Relaxed structures: Mg2Nb2O7

Films of Mg2Nb2O7 with (010) faces were cut to different thicknesses. Each has the bulk's composition, and bare surfaces. Indices refer to the conventional cell of the ordered crystal (C2/m). The in-plane lattice was held at the bulk's, and all atoms relaxed.

Mg2Nb2O7 (C2/m), relaxed in r2SCAN+rVV10:
{"group": "C2/m", "cell": {"a": 6.594, "b": 8.661, "c": 5.259, "beta": 101.93}, "sites": [["Mg", "4g", 0, 0.315, 0], ["Nb", "4i", 0.2458, 0.5, 0.608], ["O", "2c", 0, 0, 0.5], ["O", "4i", 0.0601, 0.5, 0.2706], ["O", "8j", 0.2229, 0.1774, 0.2003]]}

The (010) surface of Mg2Nb2O7 (C2/m), 4.4 Å film, relaxed in HSE06:
11
Lattice="5.2725 -0.0164 0 -1.3581 6.4195 0 0 0 16.2329" pbc="T T F"
O 4.051 1.534 6.626
O -0.137 4.869 6.626
Mg 0 0 6.748
O 1.407 0.538 8.116
Nb 3.027 1.617 8.116
O 1.957 3.202 8.116
Nb 0.887 4.786 8.116
O 2.508 5.866 8.116
Mg 0 0 9.485
O 4.051 1.534 9.607
O -0.137 4.869 9.607

The (010) surface of Mg2Nb2O7 (C2/m), 4.4 Å film, relaxed in PBEsol:
11
Lattice="5.268 0.0002 0 -1.3366 6.432 0 0 0 16.2329" pbc="T T F"
O 4.051 1.551 6.61
O -0.12 4.882 6.61
Mg 0 0 6.738
O 1.401 0.542 8.116
Nb 3.027 1.623 8.116
O 1.966 3.216 8.116
Nb 0.904 4.809 8.116
O 2.53 5.89 8.116
Mg 0 0 9.495
O 4.051 1.551 9.623
O -0.12 4.882 9.623

The (010) surface of Mg2Nb2O7 (C2/m), 4.4 Å film, relaxed in r2SCAN:
11
Lattice="5.274 -0.0173 0 -1.3595 6.4549 0 0 0 16.2329" pbc="T T F"
O 4.06 1.541 6.617
O -0.146 4.896 6.617
Mg 0 0 6.743
O 1.4 0.541 8.116
Nb 3.028 1.626 8.116
O 1.957 3.219 8.116
Nb 0.886 4.812 8.116
O 2.514 5.897 8.116
Mg 0 0 9.49
O 4.06 1.541 9.616
O -0.146 4.896 9.616

The (010) surface of Mg2Nb2O7 (C2/m), 4.4 Å film, relaxed in r2SCAN+rVV10:
11
Lattice="5.2588 -0.0119 0 -1.349 6.4548 0 0 0 16.2329" pbc="T T F"
O 4.053 1.547 6.616
O -0.143 4.896 6.616
Mg 0 0 6.741
O 1.395 0.54 8.116
Nb 3.022 1.628 8.116
O 1.955 3.221 8.116
Nb 0.888 4.815 8.116
O 2.514 5.902 8.116
Mg 0 0 9.492
O 4.053 1.547 9.617
O -0.143 4.896 9.617

The (010) surface of Mg2Nb2O7 (C2/m), 8.7 Å film, relaxed in HSE06:
22
Lattice="5.2725 -0.0164 0 -1.3581 6.4195 0 0 0 20.6073" pbc="T T F"
O 4 1.434 6.519
O -0.086 4.969 6.519
Mg 0 0 6.824
O 1.957 3.202 7.704
Nb 2.951 1.608 7.978
Nb 0.964 4.796 7.978
O 1.387 0.484 8.21
O 2.527 5.919 8.21
O 3.92 1.863 9.486
O -0.005 4.54 9.486
Mg 0 0 9.782
Mg -0.679 3.21 10.825
O 0.674 1.331 11.121
O 3.241 5.072 11.121
O 3.206 2.709 12.398
O 0.708 3.694 12.398
Nb 1.643 1.586 12.629
Nb 2.272 4.817 12.629
O 2.636 -0.008 12.903
Mg -0.679 3.21 13.783
O 0.593 1.76 14.089
O 3.321 4.643 14.089

The (010) surface of Mg2Nb2O7 (C2/m), 8.7 Å film, relaxed in PBEsol:
22
Lattice="5.268 0.0002 0 -1.3366 6.432 0 0 0 20.6073" pbc="T T F"
O 3.991 1.444 6.496
O -0.06 4.988 6.496
Mg 0 0 6.811
O 1.966 3.216 7.704
Nb 2.949 1.612 7.977
Nb 0.982 4.82 7.977
O 1.379 0.49 8.211
O 2.552 5.942 8.211
O 3.933 1.869 9.49
O -0.001 4.563 9.49
Mg 0 0 9.781
Mg -0.668 3.216 10.826
O 0.667 1.347 11.118
O 3.264 5.085 11.118
O 3.22 2.726 12.396
O 0.711 3.706 12.396
Nb 1.65 1.604 12.631
Nb 2.281 4.828 12.631
O 2.634 0 12.904
Mg -0.668 3.216 13.797
O 0.608 1.772 14.111
O 3.323 4.66 14.111

The (010) surface of Mg2Nb2O7 (C2/m), 8.7 Å film, relaxed in r2SCAN:
22
Lattice="5.274 -0.0173 0 -1.3595 6.4549 0 0 0 20.6073" pbc="T T F"
O 4.006 1.439 6.513
O -0.092 4.999 6.513
Mg 0 0 6.82
O 1.957 3.219 7.7
Nb 2.948 1.616 7.981
Nb 0.967 4.822 7.981
O 1.378 0.488 8.213
O 2.536 5.95 8.213
O 3.922 1.866 9.5
O -0.007 4.572 9.5
Mg 0 0 9.78
Mg -0.68 3.227 10.828
O 0.672 1.344 11.108
O 3.242 5.093 11.108
O 3.216 2.722 12.394
O 0.698 3.716 12.394
Nb 1.647 1.594 12.627
Nb 2.268 4.843 12.627
O 2.637 -0.009 12.907
Mg -0.68 3.227 13.788
O 0.588 1.771 14.095
O 3.327 4.667 14.095

The (010) surface of Mg2Nb2O7 (C2/m), 8.7 Å film, relaxed in r2SCAN+rVV10:
22
Lattice="5.2588 -0.0119 0 -1.349 6.4548 0 0 0 20.6073" pbc="T T F"
O 3.999 1.448 6.521
O -0.089 4.995 6.521
Mg 0 0 6.822
O 1.955 3.221 7.713
Nb 2.94 1.617 7.99
Nb 0.97 4.826 7.99
O 1.372 0.487 8.218
O 2.538 5.955 8.218
O 3.911 1.866 9.511
O -0.001 4.577 9.511
Mg 0 0 9.781
Mg -0.675 3.227 10.827
O 0.674 1.35 11.096
O 3.236 5.093 11.096
O 3.212 2.728 12.389
O 0.698 3.715 12.389
Nb 1.645 1.599 12.617
Nb 2.265 4.844 12.617
O 2.629 -0.006 12.895
Mg -0.675 3.227 13.785
O 0.586 1.768 14.086
O 3.324 4.675 14.086

The (010) surface of Mg2Nb2O7 (C2/m), 13.1 Å film, relaxed in HSE06:
33
Lattice="5.2725 -0.0164 0 -1.3581 6.4195 0 0 0 24.9817" pbc="T T F"
O 4.018 1.45 6.527
O -0.104 4.953 6.527
Mg 0 0 6.804
O 1.957 3.202 7.646
Nb 2.938 1.613 7.968
Nb 0.977 4.79 7.968
O 1.382 0.475 8.194
O 2.532 5.928 8.194
O 3.838 1.889 9.512
O 0.077 4.514 9.512
Mg 0 0 9.741
Mg -0.679 3.21 10.853
O 0.671 1.419 10.992
O 3.243 4.984 10.992
O 2.636 -0.008 12.491
Nb 1.673 1.615 12.491
O 3.215 2.791 12.491
O 0.699 3.612 12.491
Nb 2.242 4.788 12.491
O 0.671 1.419 13.989
O 3.243 4.984 13.989
Mg -0.679 3.21 14.129
Mg 0 0 15.241
O 3.838 1.889 15.47
O 0.077 4.514 15.47
O 1.382 0.475 16.788
O 2.532 5.928 16.788
Nb 2.938 1.613 17.013
Nb 0.977 4.79 17.013
O 1.957 3.202 17.335
Mg 0 0 18.178
O 4.018 1.45 18.455
O -0.104 4.953 18.455

The (010) surface of Mg2Nb2O7 (C2/m), 13.1 Å film, relaxed in PBEsol:
33
Lattice="5.268 0.0002 0 -1.3366 6.432 0 0 0 24.9817" pbc="T T F"
O 4.014 1.467 6.51
O -0.083 4.966 6.51
Mg 0 0 6.79
O 1.966 3.216 7.658
Nb 2.938 1.617 7.971
Nb 0.993 4.816 7.971
O 1.376 0.481 8.192
O 2.556 5.951 8.192
O 3.852 1.887 9.523
O 0.079 4.546 9.523
Mg 0 0 9.742
Mg -0.668 3.216 10.853
O 0.68 1.435 10.98
O 3.251 4.997 10.98
O 2.634 0 12.491
Nb 1.684 1.634 12.491
O 3.234 2.807 12.491
O 0.697 3.625 12.491
Nb 2.248 4.798 12.491
O 0.68 1.435 14.002
O 3.251 4.997 14.002
Mg -0.668 3.216 14.129
Mg 0 0 15.24
O 3.852 1.887 15.459
O 0.079 4.546 15.459
O 1.376 0.481 16.79
O 2.556 5.951 16.79
Nb 2.938 1.617 17.01
Nb 0.993 4.816 17.01
O 1.966 3.216 17.324
Mg 0 0 18.192
O 4.014 1.467 18.472
O -0.083 4.966 18.472

The (010) surface of Mg2Nb2O7 (C2/m), 13.1 Å film, relaxed in r2SCAN:
33
Lattice="5.274 -0.0173 0 -1.3595 6.4549 0 0 0 24.9817" pbc="T T F"
O 4.028 1.459 6.532
O -0.113 4.979 6.532
Mg 0 0 6.808
O 1.957 3.219 7.652
Nb 2.935 1.621 7.98
Nb 0.98 4.816 7.98
O 1.374 0.479 8.204
O 2.541 5.959 8.204
O 3.835 1.89 9.538
O 0.079 4.547 9.538
Mg 0 0 9.749
Mg -0.68 3.227 10.862
O 0.673 1.434 10.983
O 3.242 5.003 10.983
O 2.637 -0.009 12.491
Nb 1.682 1.626 12.491
O 3.228 2.807 12.491
O 0.686 3.631 12.491
Nb 2.232 4.812 12.491
O 0.673 1.434 13.999
O 3.242 5.003 13.999
Mg -0.68 3.227 14.12
Mg 0 0 15.233
O 3.835 1.89 15.443
O 0.079 4.547 15.443
O 1.374 0.479 16.778
O 2.541 5.959 16.778
Nb 2.935 1.621 17.001
Nb 0.98 4.816 17.001
O 1.957 3.219 17.33
Mg 0 0 18.173
O 4.028 1.459 18.449
O -0.113 4.979 18.449

The (010) surface of Mg2Nb2O7 (C2/m), 13.1 Å film, relaxed in r2SCAN+rVV10:
33
Lattice="5.2588 -0.0119 0 -1.349 6.4548 0 0 0 24.9817" pbc="T T F"
O 4.022 1.469 6.557
O -0.112 4.974 6.557
Mg 0 0 6.824
O 1.955 3.221 7.68
Nb 2.927 1.622 8.005
Nb 0.983 4.821 8.005
O 1.368 0.478 8.222
O 2.541 5.965 8.222
O 3.821 1.887 9.567
O 0.089 4.556 9.567
Mg 0 0 9.765
Mg -0.675 3.227 10.871
O 0.678 1.439 10.982
O 3.232 5.003 10.982
O 2.629 -0.006 12.491
Nb 1.685 1.631 12.491
O 3.227 2.812 12.491
O 0.682 3.631 12.491
Nb 2.225 4.812 12.491
O 0.678 1.439 14
O 3.232 5.003 14
Mg -0.675 3.227 14.111
Mg 0 0 15.217
O 3.821 1.887 15.415
O 0.089 4.556 15.415
O 1.368 0.478 16.76
O 2.541 5.965 16.76
Nb 2.927 1.622 16.977
Nb 0.983 4.821 16.977
O 1.955 3.221 17.302
Mg 0 0 18.157
O 4.022 1.469 18.425
O -0.112 4.974 18.425
